Relaxed structures: LiAlO2

Biaxial strain was applied to LiAlO2 in the (001) plane. Positive strain is tensile. The atoms and the rest of the lattice relaxed, so that the only stress is the imposed one.

LiAlO2 (P41212), -0.5% biaxial strain in the (001) plane, relaxed in PBEsol (VASP):
{"group": "P4_12_12", "cell": {"a": 5.147, "c": 6.291}, "sites": [["Al", "4a", 0.1756, 0.1756, 0], ["Li", "4a", 0.1872, 0.1872, 0.5], ["O", "8b", 0.1666, 0.7925, 0.4791]]}

LiAlO2 (P41212), +0.5% biaxial strain in the (001) plane, relaxed in PBEsol (VASP):
{"group": "P4_12_12", "cell": {"a": 5.199, "c": 6.239}, "sites": [["Al", "4a", 0.1758, 0.1758, 0], ["Li", "4a", 0.1857, 0.1857, 0.5], ["O", "8b", 0.1636, 0.7926, 0.4792]]}

LiAlO2 (P41212), +1% biaxial strain in the (001) plane, relaxed in PBEsol (VASP):
{"group": "P4_12_12", "cell": {"a": 5.225, "c": 6.215}, "sites": [["Al", "4a", 0.1759, 0.1759, 0], ["Li", "4a", 0.1849, 0.1849, 0.5], ["O", "8b", 0.1621, 0.7926, 0.4792]]}

LiAlO2 (P41212), +1% biaxial strain in the (001) plane, other dimensions held, relaxed in PBEsol (VASP):
{"group": "P4_12_12", "cell": {"a": 5.225, "c": 6.265}, "sites": [["Al", "4a", 0.1763, 0.1763, 0], ["Li", "4a", 0.1855, 0.1855, 0.5], ["O", "8b", 0.162, 0.7919, 0.4783]]}
